Tetragonal RuNiCu3 from first principles

This crystal was built from RuNiAl3 (I4mm; itself made from Ru2Al3 by substitution) by replacing Al by Cu.

How was it computed?
Structure relaxed by PBE in the program VASP. Relaxed separately: the machine-learned potential PET-OMat-S.

Computing times, on virtual CPUs of a shared server
Method | k-points | One run
PBE (VASP) | 11×11×11 | 2.3 min on 1 CPU
r2SCAN+rVV10 (VASP) | 11×11×11 | 12 min on 2 CPUs
PET-OMat-S | n/a | under 1 s on 1 CPU
One run is the wall time to compute the 5-atom cell from scratch, at fixed geometry with those k-points, plus any analysis of its bands, orbitals and charges, which differs between methods.

The cell's proportions changed by 61% as it relaxed. The properties listed below are for a state with no moment on Ni. The plasma energy is the unscreened one, from the bands' slopes on the Fermi surface, which was sampled on a fine grid of its own, and not on the k-mesh. It is not the plasmon's energy, which is shifted by transitions between bands. Among metals that have been measured, Drude fits to optical data mostly come within 10% of such values for simple and noble metals. They are up to about 40% lower for transition metals and their compounds, and lower still for strongly correlated ones. The mean over directions is a root mean square, and can be far from the value in any one direction: here the values in the basal plane and along c differ by a factor of up to 1.7. The product ρλ of resistivity and mean free path follows from the Fermi surface alone, which was sampled on a fine grid of its own, and not on the k-mesh. It assumes one mean free path λ for all electrons, and gives neither ρ nor λ by itself. The smaller it is, the less resistivity a thin film's or wire's surfaces add. As a guide to real films it is rough: among metals that have been measured, fits to resistivity against thickness match it for some, and are larger for most, at times tenfold. The mean over directions is a harmonic one, and can be far from the value in any one direction: here the values in the basal plane and along c differ by a factor of up to 3.3.

Where are the atoms?
data_RuNiCu3
_symmetry_space_group_name_H-M 'I4mm'
_symmetry_Int_Tables_number 107
_cell_length_a 2.551
_cell_length_b 2.551
_cell_length_c 18.727
_cell_angle_alpha 90
_cell_angle_beta 90
_cell_angle_gamma 90
loop_
_atom_site_label
_atom_site_fract_x
_atom_site_fract_y
_atom_site_fract_z
Cu1 0 0 0.9929
Cu2 0 0 0.2057
Cu3 0 0 0.8043
Ni1 0 0 0.3977
Ru1 0 0 0.5994

What does the calculation predict?
Method | Formation energy (eV/atom) | Volume per atom (Å³) | Drude plasma energy (mean over directions), in eV | Resistivity times mean free path, ρλ (mean over directions), in 10⁻¹⁶ Ω m²
PBE | 0.160 | 12.18 | 5.04 | 7.5
PET-OMat-S | 0.166 | 12.07 | n/a | n/a

It has no band gap in PBE, and the states at the Fermi level are mainly Ru d and Ni d.

What is known of its stability?
At 0 K, PET-OMat-S finds no imaginary vibration in a supercell of 80 atoms. In PBE it is unstable against its elements.